GdAg3Si2 (P6/mmm)

GdAg3Si2 was built from LaAg3Si2 (P6/mmm; itself made from LaRu3Si2 by substitution) by replacing La by Gd.

VASP relaxed the cell in PBEsol, with PBE PAW potentials (Si, Ag, Gd), a 500 eV cutoff, Gaussian smearing of 0.1 eV. That geometry also served for all-electron LDA (FLEUR). A copy was also relaxed with the machine-learned potential MACE-MPA-0.

Computing times, on virtual CPUs of a shared server
Method | k-points | One run
PBEsol (VASP) | 7×7×9 | 3.8 min on 6 CPUs
MACE-MPA-0 | n/a | under 1 s on 1 CPU
One run is the wall time to compute the 6-atom cell from scratch, at fixed geometry with those k-points, plus any analysis of its bands, orbitals and charges, which differs between methods.

A machine-learned potential finds that this structure, once disturbed, distorts and gains at least 48 meV per atom. The density of states is a broadened average over interpolated bands, and can be 20% or more from the value at the Fermi level itself. The orbitals' densities at the program's own Fermi level add up to more than the PBEsol density of states. Two such values in three are over 10% too low, and some by half. PBEsol: Without U the 4f levels lie too near the Fermi level. LDA: The open 4f shell is treated as ordinary bands, which puts it at or too near the Fermi level, so gaps aren't realistic. The spins were started parallel, and another order may lie lower.

The crystal is hexagonal (P6/mmm). Its primitive cell in extended XYZ format, in Å:
6
Lattice="5.5744 0 0 -2.7872 4.8275 0 0 0 4.0729" pbc="T T T"
Si 0 3.218 0
Si 2.787 1.609 0
Ag -1.394 2.414 2.036
Ag 1.394 2.414 2.036
Ag 2.787 0 2.036
Gd 0 0 0

At 0 K, MACE-MPA-0 finds a vibration that is very soft or unstable.

Formation energy (eV/atom): PBEsol gives −0.155, MACE-MPA-0 gives −0.082
Spin moment per atom (μB): PBEsol gives 1.22, LDA gives 1.20
Volume per atom (Å³): PBEsol gives 18.27, MACE-MPA-0 gives 19.36
Bulk modulus (GPa): MACE-MPA-0 gives 83
Density of states at E_F (states/eV per atom): PBEsol gives 0.53, LDA gives 0.76

It has no band gap in PBEsol.